Relaxed structures: InGa5Sb6

One point defect at a time was put into InGa5Sb6: In-on-Ga antisite (site 1 of 5); Ga vacancy (site 3 of 5). The perfect cell has 48 atoms. Its lattice was held, and the atoms relaxed.

A neutral In-on-Ga antisite (site 1 of 5) in InGa5Sb6 (P3m1), 48-atom cell, relaxed in r2SCAN:
{"group": "P3m1", "cell": {"a": 8.773, "c": 21.505}, "sites": [["Ga", "1a", 0, 0, 0.5028], ["Ga", "1b", "1/3", "2/3", 0.3415], ["Ga", "1b", "1/3", "2/3", 0.8298], ["Ga", "1c", "2/3", "1/3", 0.6649], ["Ga", "3d", 0.1666, 0.3333, 0.6663], ["Ga", "3d", 0.3335, 0.1667, 0.3395], ["Ga", "3d", 0.3353, 0.1677, 0.8286], ["Ga", "3d", 0.5, 0.0001, 0.9933], ["Ga", "3d", 0.5001, 0.0002, 0.503], ["In", "1a", 0, 0, 0.9959], ["In", "1c", "2/3", "1/3", 0.1677], ["In", "3d", 0.1694, 0.3388, 0.1695], ["Sb", "1a", 0, 0, 0.1252], ["Sb", "1a", 0, 0, 0.6262], ["Sb", "1b", "1/3", "2/3", 0.4641], ["Sb", "1b", "1/3", "2/3", 0.9533], ["Sb", "1c", "2/3", "1/3", 0.2991], ["Sb", "1c", "2/3", "1/3", 0.7875], ["Sb", "3d", 0.0003, 0.5002, 0.6261], ["Sb", "3d", 0.1667, 0.3334, 0.7897], ["Sb", "3d", 0.1677, 0.3354, 0.3005], ["Sb", "3d", 0.3335, 0.1668, 0.4629], ["Sb", "3d", 0.3445, 0.1722, 0.9516], ["Sb", "3d", 0.5002, 0.0004, 0.1164]]}

A neutral In-on-Ga antisite (site 1 of 5) in InGa5Sb6 (P3m1), 48-atom cell, relaxed in PBEsol:
{"group": "P3m1", "cell": {"a": 8.743, "c": 21.43}, "sites": [["Ga", "1a", 0, 0, 0.5028], ["Ga", "1b", "1/3", "2/3", 0.3415], ["Ga", "1b", "1/3", "2/3", 0.8296], ["Ga", "1c", "2/3", "1/3", 0.6646], ["Ga", "3d", 0.0003, 0.5001, 0.9933], ["Ga", "3d", 0.1666, 0.3332, 0.6661], ["Ga", "3d", 0.3334, 0.1667, 0.3395], ["Ga", "3d", 0.3353, 0.1676, 0.8283], ["Ga", "3d", 0.5002, 0.0003, 0.5029], ["In", "1a", 0, 0, 0.9956], ["In", "1c", "2/3", "1/3", 0.1686], ["In", "3d", 0.1695, 0.339, 0.1701], ["Sb", "1a", 0, 0, 0.125], ["Sb", "1a", 0, 0, 0.6262], ["Sb", "1b", "1/3", "2/3", 0.4641], ["Sb", "1b", "1/3", "2/3", 0.9532], ["Sb", "1c", "2/3", "1/3", 0.2995], ["Sb", "1c", "2/3", "1/3", 0.7873], ["Sb", "3d", 0.0004, 0.5002, 0.6261], ["Sb", "3d", 0.1667, 0.3335, 0.7896], ["Sb", "3d", 0.1676, 0.3353, 0.3007], ["Sb", "3d", 0.3334, 0.1667, 0.4629], ["Sb", "3d", 0.3447, 0.1723, 0.9515], ["Sb", "3d", 0.5003, 0.0006, 0.1164]]}

A neutral Ga vacancy (site 3 of 5) in InGa5Sb6 (P3m1), 48-atom cell, relaxed in r2SCAN:
{"group": "P3m1", "cell": {"a": 8.773, "c": 21.505}, "sites": [["Ga", "1b", "1/3", "2/3", 0.5052], ["Ga", "1b", "1/3", "2/3", 0.9904], ["Ga", "1c", "2/3", "1/3", 0.3427], ["Ga", "1c", "2/3", "1/3", 0.8279], ["Ga", "3d", 0.1609, 0.3218, 0.8262], ["Ga", "3d", 0.1667, 0.3334, 0.3412], ["Ga", "3d", 0.3319, 0.166, 0.5078], ["Ga", "3d", 0.3328, 0.1664, 0.9925], ["Ga", "3d", 0.5032, 0.0063, 0.6652], ["In", "1a", 0, 0, 0.1689], ["In", "3d", 0.001, 0.5005, 0.1688], ["Sb", "1a", 0, 0, 0.3004], ["Sb", "1a", 0, 0, 0.7739], ["Sb", "1b", "1/3", "2/3", 0.1148], ["Sb", "1b", "1/3", "2/3", 0.6285], ["Sb", "1c", "2/3", "1/3", 0.4665], ["Sb", "1c", "2/3", "1/3", 0.9524], ["Sb", "3d", 0.0018, 0.5009, 0.7892], ["Sb", "3d", 0.1657, 0.3315, 0.951], ["Sb", "3d", 0.1663, 0.3327, 0.4647], ["Sb", "3d", 0.3127, 0.1564, 0.6308], ["Sb", "3d", 0.3333, 0.1667, 0.1162], ["Sb", "3d", 0.5002, 0.0005, 0.3004]]}

A neutral Ga vacancy (site 3 of 5) in InGa5Sb6 (P3m1), 48-atom cell, relaxed in PBEsol:
{"group": "P3m1", "cell": {"a": 8.743, "c": 21.43}, "sites": [["Ga", "1b", "1/3", "2/3", 0.5058], ["Ga", "1b", "1/3", "2/3", 0.989], ["Ga", "1c", "2/3", "1/3", 0.3441], ["Ga", "1c", "2/3", "1/3", 0.8274], ["Ga", "3d", 0.1594, 0.3189, 0.8249], ["Ga", "3d", 0.1667, 0.3334, 0.3415], ["Ga", "3d", 0.3308, 0.1654, 0.5093], ["Ga", "3d", 0.3329, 0.1664, 0.9922], ["Ga", "3d", 0.5043, 0.0085, 0.6646], ["In", "1a", 0, 0, 0.1691], ["In", "3d", 0.0016, 0.5008, 0.1691], ["Sb", "1a", 0, 0, 0.3005], ["Sb", "1a", 0, 0, 0.768], ["Sb", "1b", "1/3", "2/3", 0.114], ["Sb", "1b", "1/3", "2/3", 0.6292], ["Sb", "1c", "2/3", "1/3", 0.4685], ["Sb", "1c", "2/3", "1/3", 0.9519], ["Sb", "3d", 0.0023, 0.5011, 0.7887], ["Sb", "3d", 0.1653, 0.3305, 0.95], ["Sb", "3d", 0.1662, 0.3324, 0.4652], ["Sb", "3d", 0.304, 0.152, 0.6327], ["Sb", "3d", 0.3336, 0.1668, 0.1162], ["Sb", "3d", 0.5005, 0.0009, 0.3008]]}
